Relaxed structures: Ag5Al3

In Ag5Al3, one Al atom in 12 (next to 8 Ag and 4 Al) was replaced by Si or Ga. All runs used one cell of 32 atoms, in which the atoms and the lattice relaxed.

Si substituting for Al (next to 8 Ag and 4 Al) in Ag5Al3 (P-4m2), 1 in 12, relaxed in r2SCAN (VASP):
{"group": "I-4m2", "cell": {"a": 7.977, "c": 16.467}, "sites": [["Ag", "2c", 0, 0.5, 0.25], ["Ag", "2d", 0, 0.5, 0.75], ["Ag", "4e", 0, 0, 0.2515], ["Ag", "8g", 0.2482, 0.2482, 0], ["Ag", "8h", 0.2497, 0.2503, 0.75], ["Ag", "8i", 0, 0.2507, 0.8792], ["Ag", "8i", 0, 0.254, 0.3798], ["Al", "2a", 0, 0, 0], ["Al", "4f", 0, 0.5, 0.5008], ["Al", "8i", 0, 0.2457, 0.6258], ["Al", "8i", 0, 0.248, 0.1274], ["Si", "2b", 0, 0, 0.5]]}

Si substituting for Al (next to 8 Ag and 4 Al) in Ag5Al3 (P-4m2), 1 in 12, relaxed in PBEsol (VASP):
{"group": "I-4m2", "cell": {"a": 7.917, "c": 16.381}, "sites": [["Ag", "2c", 0, 0.5, 0.25], ["Ag", "2d", 0, 0.5, 0.75], ["Ag", "4e", 0, 0, 0.2514], ["Ag", "8g", 0.2486, 0.2486, 0], ["Ag", "8h", 0.2498, 0.2502, 0.75], ["Ag", "8i", 0, 0.2503, 0.8791], ["Ag", "8i", 0, 0.2528, 0.3798], ["Al", "2a", 0, 0, 0], ["Al", "4f", 0, 0.5, 0.5006], ["Al", "8i", 0, 0.2469, 0.6279], ["Al", "8i", 0, 0.2484, 0.1292], ["Si", "2b", 0, 0, 0.5]]}

Ga substituting for Al (next to 8 Ag and 4 Al) in Ag5Al3 (P-4m2), 1 in 12, relaxed in r2SCAN (VASP):
{"group": "I-4m2", "cell": {"a": 7.968, "c": 16.524}, "sites": [["Ag", "2c", 0, 0.5, 0.25], ["Ag", "2d", 0, 0.5, 0.75], ["Ag", "4e", 0, 0, 0.2511], ["Ag", "8g", 0.2478, 0.2478, 0], ["Ag", "8h", 0.2499, 0.2501, 0.75], ["Ag", "8i", 0, 0.2502, 0.8792], ["Ag", "8i", 0, 0.2528, 0.3796], ["Al", "2a", 0, 0, 0], ["Al", "4f", 0, 0.5, 0.5003], ["Al", "8i", 0, 0.2491, 0.6275], ["Al", "8i", 0, 0.2492, 0.1279], ["Ga", "2b", 0, 0, 0.5]]}

Ga substituting for Al (next to 8 Ag and 4 Al) in Ag5Al3 (P-4m2), 1 in 12, relaxed in PBEsol (VASP):
{"group": "I-4m2", "cell": {"a": 7.915, "c": 16.4}, "sites": [["Ag", "2c", 0, 0.5, 0.25], ["Ag", "2d", 0, 0.5, 0.75], ["Ag", "4e", 0, 0, 0.251], ["Ag", "8g", 0.2481, 0.2481, 0], ["Ag", "8h", 0.2499, 0.2501, 0.75], ["Ag", "8i", 0, 0.2502, 0.8791], ["Ag", "8i", 0, 0.2523, 0.3795], ["Al", "2a", 0, 0, 0], ["Al", "4f", 0, 0.5, 0.5002], ["Al", "8i", 0, 0.2491, 0.629], ["Al", "8i", 0, 0.2493, 0.1296], ["Ga", "2b", 0, 0, 0.5]]}
